Relaxed structures: MnCoGe

A uniaxial stress strained MnCoGe along [11-20]. Positive strain is tensile. The atoms and the rest of the lattice relaxed, so that the only stress is the imposed one.

MnCoGe (P63/mmc), -0.75% uniaxial strain along [11-20], spin-polarized, relaxed in PBEsol:
{"group": "Cmcm", "cell": {"a": 3.99, "b": 6.989, "c": 5.025}, "sites": [["Co", "4c", 0, 0.3333, 0.25], ["Ge", "4c", 0, 0.3342, 0.75], ["Mn", "4a", 0, 0, 0]]}

MnCoGe (P63/mmc), -0.75% uniaxial strain along [11-20], spin-polarized, relaxed in r2SCAN (doubtful):
{"group": "Cmcm", "cell": {"a": 4.037, "b": 7.068, "c": 5.343}, "sites": [["Co", "4c", 0, 0.3334, 0.25], ["Ge", "4c", 0, 0.334, 0.75], ["Mn", "4a", 0, 0, 0]]}

MnCoGe (P63/mmc), -0.75% uniaxial strain along [11-20], spin-polarized, relaxed in HSE06 (doubtful):
{"group": "Cmcm", "cell": {"a": 4.069, "b": 7.127, "c": 5.465}, "sites": [["Co", "4c", 0, 0.3337, 0.25], ["Ge", "4c", 0, 0.3339, 0.75], ["Mn", "4a", 0, 0, 0]]}

MnCoGe (P63/mmc), -1.5% uniaxial strain along [11-20], spin-polarized, relaxed in PBEsol:
{"group": "Cmcm", "cell": {"a": 3.96, "b": 7.016, "c": 5.03}, "sites": [["Co", "4c", 0, 0.3334, 0.25], ["Ge", "4c", 0, 0.3351, 0.75], ["Mn", "4a", 0, 0, 0]]}

MnCoGe (P63/mmc), -1.5% uniaxial strain along [11-20], spin-polarized, relaxed in HSE06 (doubtful):
{"group": "Cmcm", "cell": {"a": 4.039, "b": 7.152, "c": 5.471}, "sites": [["Co", "4c", 0, 0.334, 0.25], ["Ge", "4c", 0, 0.3344, 0.75], ["Mn", "4a", 0, 0, 0]]}

MnCoGe (P63/mmc), -2.25% uniaxial strain along [11-20], spin-polarized, relaxed in PBEsol:
{"group": "Cmcm", "cell": {"a": 3.93, "b": 7.045, "c": 5.035}, "sites": [["Co", "4c", 0, 0.3334, 0.25], ["Ge", "4c", 0, 0.336, 0.75], ["Mn", "4a", 0, 0, 0]]}

MnCoGe (P63/mmc), -2.25% uniaxial strain along [11-20], spin-polarized, relaxed in r2SCAN (doubtful):
{"group": "Cmcm", "cell": {"a": 3.976, "b": 7.12, "c": 5.359}, "sites": [["Co", "4c", 0, 0.3338, 0.25], ["Ge", "4c", 0, 0.3353, 0.75], ["Mn", "4a", 0, 0, 0]]}

MnCoGe (P63/mmc), -2.25% uniaxial strain along [11-20], spin-polarized, relaxed in HSE06 (doubtful):
{"group": "Cmcm", "cell": {"a": 4.008, "b": 7.178, "c": 5.477}, "sites": [["Co", "4c", 0, 0.3343, 0.25], ["Ge", "4c", 0, 0.335, 0.75], ["Mn", "4a", 0, 0, 0]]}

MnCoGe (P63/mmc), -2.25% uniaxial strain along [11-20], other dimensions held, spin-polarized, relaxed in PBEsol:
{"group": "Cmcm", "cell": {"a": 3.93, "b": 6.964, "c": 5.021}, "sites": [["Co", "4c", 0, 0.3335, 0.25], ["Ge", "4c", 0, 0.335, 0.75], ["Mn", "4a", 0, 0, 0]]}

MnCoGe (P63/mmc), -2.25% uniaxial strain along [11-20], other dimensions held, spin-polarized, relaxed in r2SCAN (doubtful):
{"group": "Cmcm", "cell": {"a": 3.976, "b": 7.044, "c": 5.334}, "sites": [["Co", "4c", 0, 0.3337, 0.25], ["Ge", "4c", 0, 0.3346, 0.75], ["Mn", "4a", 0, 0, 0]]}

MnCoGe (P63/mmc), -2.25% uniaxial strain along [11-20], other dimensions held, spin-polarized, relaxed in HSE06 (doubtful):
{"group": "Cmcm", "cell": {"a": 4.008, "b": 7.102, "c": 5.459}, "sites": [["Co", "4c", 0, 0.3339, 0.25], ["Ge", "4c", 0, 0.3346, 0.75], ["Mn", "4a", 0, 0, 0]]}
